Relaxed structures: SiO2

Films of SiO2 with (001) faces were cut to different thicknesses. Each has the bulk's composition, and bare surfaces. The in-plane lattice was held at the bulk's, and all atoms relaxed.

The (001) surface of SiO2 (P42/mnm), 4.0 Å film, relaxed in PBEsol (GPAW):
9
Lattice="4.2094 0 0 0 4.2094 0 0 0 15.6834" pbc="T T F"
O 3.251 0.958 6.361
O 0.958 3.251 6.361
Si 2.105 2.105 6.624
Si 0 0 7.842
O 1.215 1.215 7.842
O 2.994 2.994 7.842
Si 2.105 2.105 9.059
O 3.251 0.958 9.322
O 0.958 3.251 9.322

The (001) surface of SiO2 (P42/mnm), 6.7 Å film, relaxed in PBEsol (GPAW):
15
Lattice="4.2094 0 0 0 4.2094 0 0 0 18.3668" pbc="T T F"
O 3.263 0.946 6.366
O 0.946 3.263 6.366
Si 2.105 2.105 6.685
Si 0 0 7.708
O 1.248 1.248 7.863
O 2.961 2.961 7.863
O 3.381 0.828 9.183
Si 2.105 2.105 9.183
O 0.828 3.381 9.183
O 1.248 1.248 10.504
O 2.961 2.961 10.504
Si 0 0 10.659
Si 2.105 2.105 11.682
O 3.263 0.946 12.001
O 0.946 3.263 12.001
